Relaxed structures: LiDySe2

Films of LiDySe2 with (11-20) faces were cut to different thicknesses. Each has the bulk's composition, and bare surfaces. The in-plane lattice was held at the bulk's, and all atoms relaxed.

LiDySe2 (R-3m), spin-polarized, relaxed in r2SCAN (VASP):
{"group": "R-3m", "cell": {"a": 4.071, "c": 19.322}, "sites": [["Dy", "3b", 0, 0, 0.5], ["Li", "3a", 0, 0, 0], ["Se", "6c", 0, 0, 0.251]]}

The (11-20) surface of LiDySe2 (R-3m), 4.0 Å film, spin-polarized, relaxed in PBEsol (our DFT code):
8
Lattice="6.7763 0 0 -2.3714 6.5256 0 0 0 15.0043" pbc="T T F"
Se 1.15 1.572 6.381
Se 3.255 4.954 6.381
Dy 3.388 0 6.841
Li -1.186 3.263 7.043
Li 0 0 7.961
Dy 2.202 3.263 8.163
Se 4.441 1.691 8.624
Se -0.036 4.835 8.624
